Relaxed structures: Hg3ZnS4

The outermost plane of S on both faces of a (010) film of Hg3ZnS4 was replaced by Se or Te. The film has 32 atoms in its cell. They relaxed, at the in-plane lattice that an earlier step gave it.

A (010) film of Hg3ZnS4, about 8 Å thick (on the ordered crystal's own axes), relaxed in PBEsol:
32
Lattice="7.0441 0 0 -2.2577 13.2994 0 0 0 19.0605" pbc="T T F"
S 1.245 1.115 6.246
S 3.649 7.49 6.2
S 6.149 4.172 6.354
S 1.182 10.735 6.5
Hg 5.756 6.522 7.04
Hg 0.945 13.121 7.017
Zn 0.999 3.188 7.115
Hg 3.4 9.799 7.073
Hg 0.057 0.033 8.148
Hg 4.769 3.317 8.229
Hg 2.367 6.67 8.164
Zn 0.142 10.029 8.418
S 2.376 4.149 8.633
S 5.004 10.857 8.623
S 4.774 0.84 8.669
S 0.129 7.709 8.679
S 1.258 1.059 10.382
S 6.133 4.207 10.438
S 3.645 7.49 10.392
S 1.247 10.799 10.428
Zn 1.271 3.379 10.643
Hg 3.64 9.967 10.831
Hg 3.496 0.02 10.897
Hg -1.072 6.682 10.913
Zn -0.13 9.837 11.946
Hg 4.529 3.149 11.987
Hg 2.073 6.471 12.044
Hg 4.627 13.171 12.021
S 2.311 4.085 12.56
S 5.02 10.822 12.707
S 0.116 7.765 12.814
S 4.778 0.84 12.86

A (010) film of Hg3ZnS4, about 8 Å thick (on the ordered crystal's own axes), relaxed in r2SCAN:
32
Lattice="7.0441 0 0 -2.2577 13.2994 0 0 0 19.0605" pbc="T T F"
S 3.656 7.491 6.115
S 1.278 1.121 6.178
S 6.156 4.196 6.289
S 1.169 10.721 6.471
Hg 5.768 6.563 7.034
Hg 0.983 13.121 7.016
Zn 0.996 3.189 7.06
Hg 3.416 9.804 7.051
Hg 0.031 0.009 8.022
Hg 2.332 6.659 8.044
Hg 4.747 3.299 8.12
Zn 0.135 10.024 8.402
S 2.358 4.142 8.608
S 4.998 10.857 8.634
S 4.785 0.842 8.701
S 0.135 7.706 8.708
S 1.264 1.057 10.352
S 6.126 4.207 10.427
S 3.656 7.492 10.36
S 1.229 10.791 10.452
Zn 1.264 3.374 10.659
Hg 3.618 9.949 10.94
Hg 3.461 0.01 11.017
Hg -1.098 6.659 11.039
Hg 4.545 3.154 12.009
Hg 2.112 6.472 12.044
Zn -0.133 9.838 12.001
Hg 4.639 13.213 12.027
S 2.298 4.072 12.589
S 5.027 10.846 12.772
S 4.785 0.841 12.945
S 0.149 7.77 12.883

A (010) film of Hg3ZnS4, about 8 Å thick (on the ordered crystal's own axes), with Se for the outermost S, relaxed in PBEsol:
32
Lattice="7.0441 0 0 -2.2577 13.2994 0 0 0 19.659" pbc="T T F"
Se 3.595 7.5 6.3
Se 1.243 1.042 6.364
Se 6.092 4.169 6.453
S 1.148 10.712 6.821
Zn 1.031 3.197 7.35
Hg 5.791 6.6 7.31
Hg 3.395 9.844 7.385
Hg 1.016 13.105 7.362
Hg 0.073 0.036 8.448
Hg 2.379 6.659 8.423
Hg 4.776 3.322 8.509
Zn 0.128 10.024 8.749
S 2.361 4.138 8.91
S 4.788 0.843 9.019
S 0.137 7.702 9.001
S 4.988 10.851 8.96
S 3.659 7.492 10.64
S 1.266 1.052 10.658
S 6.117 4.201 10.699
S 1.232 10.788 10.749
Zn 1.257 3.375 10.91
Hg 3.647 9.972 11.15
Hg 3.508 0.01 11.236
Hg -1.055 6.686 11.211
Hg 4.524 3.194 12.274
Hg 2.145 6.455 12.297
Zn -0.098 9.847 12.309
Hg 4.662 13.25 12.349
S 2.277 4.063 12.838
Se 4.963 10.818 13.206
Se 0.114 7.692 13.295
Se 4.724 0.85 13.359

A (010) film of Hg3ZnS4, about 8 Å thick (on the ordered crystal's own axes), with Se for the outermost S, relaxed in r2SCAN:
32
Lattice="7.0441 0 0 -2.2577 13.2994 0 0 0 19.659" pbc="T T F"
Se 3.605 7.51 6.216
Se 1.284 1.041 6.296
Se 6.101 4.197 6.385
S 1.131 10.703 6.801
Zn 1.029 3.195 7.286
Hg 5.794 6.64 7.3
Hg 3.404 9.848 7.367
Hg 1.054 13.108 7.372
Hg 0.05 0.02 8.332
Hg 2.341 6.64 8.299
Hg 4.766 3.304 8.409
Zn 0.118 10.018 8.741
S 2.343 4.126 8.879
S 0.143 7.695 9.025
S 4.979 10.852 8.974
S 4.802 0.847 9.056
S 1.272 1.046 10.634
S 3.673 7.497 10.603
S 6.108 4.203 10.686
S 1.214 10.776 10.78
Zn 1.246 3.368 10.918
Hg 3.637 9.954 11.25
Hg -1.079 6.669 11.327
Hg 1.212 13.29 11.36
Hg 4.533 3.199 12.292
Hg 2.182 6.458 12.287
Zn -0.1 9.845 12.373
Hg 4.665 13.289 12.359
S 2.26 4.053 12.858
Se 4.972 10.846 13.274
Se 4.734 0.86 13.443
Se 0.155 7.691 13.363

A (010) film of Hg3ZnS4, about 8 Å thick (on the ordered crystal's own axes), with Te for the outermost S, relaxed in PBEsol:
32
Lattice="7.0441 0 0 -2.2577 13.2994 0 0 0 19.659" pbc="T T F"
Te 3.522 7.578 6.016
Te 1.262 0.889 6.131
Te 6.02 4.173 6.169
S 1.114 10.684 6.903
Zn 1.091 3.194 7.218
Hg 5.817 6.708 7.228
Hg 3.408 9.914 7.439
Hg 1.112 13.081 7.458
Hg 2.368 6.64 8.314
Hg 4.783 3.309 8.444
Hg 0.084 0.049 8.457
S 2.343 4.122 8.839
Zn 0.106 10.014 8.831
S 0.135 7.684 9.009
S 4.806 0.851 9.121
S 4.972 10.854 9.054
S 3.677 7.5 10.538
S 1.263 1.035 10.65
S 6.101 4.204 10.605
Zn 1.234 3.365 10.828
S 1.214 10.772 10.82
Hg -1.045 6.699 11.202
Hg 3.654 9.958 11.215
Hg 1.239 13.29 11.345
Hg 4.537 3.264 12.22
Hg 2.241 6.431 12.201
Hg 6.946 0.058 12.431
Zn -0.038 9.843 12.441
S 2.243 4.035 12.756
Te 0.134 7.539 13.528
Te 4.891 10.823 13.49
Te 4.65 0.929 13.643

A (010) film of Hg3ZnS4, about 8 Å thick (on the ordered crystal's own axes), with Te for the outermost S, relaxed in r2SCAN:
32
Lattice="7.0441 0 0 -2.2577 13.2994 0 0 0 19.659" pbc="T T F"
Te 3.532 7.609 5.93
Te 1.308 0.872 6.054
Te 6.026 4.198 6.089
S 1.093 10.678 6.904
Zn 1.094 3.186 7.139
Hg 5.815 6.739 7.209
Hg 3.414 9.92 7.434
Hg 1.141 13.088 7.476
Hg 2.324 6.612 8.18
Hg 0.063 0.05 8.358
Hg 4.794 3.291 8.356
S 2.325 4.104 8.793
Zn 0.092 10.006 8.841
S 0.138 7.67 9.025
S 4.962 10.863 9.075
S 4.819 0.86 9.159
S 3.691 7.509 10.5
S 1.267 1.021 10.634
S 6.091 4.214 10.584
Zn 1.221 3.356 10.818
S 1.197 10.753 10.866
Hg -1.066 6.7 11.301
Hg 3.666 9.941 11.303
Hg 1.195 13.262 11.479
Hg 4.543 3.27 12.225
Hg 2.27 6.438 12.183
Hg 6.944 0.089 12.45
Zn -0.035 9.835 12.52
S 2.222 4.028 12.755
Te 0.179 7.521 13.605
Te 4.897 10.848 13.57
Te 4.661 0.959 13.729
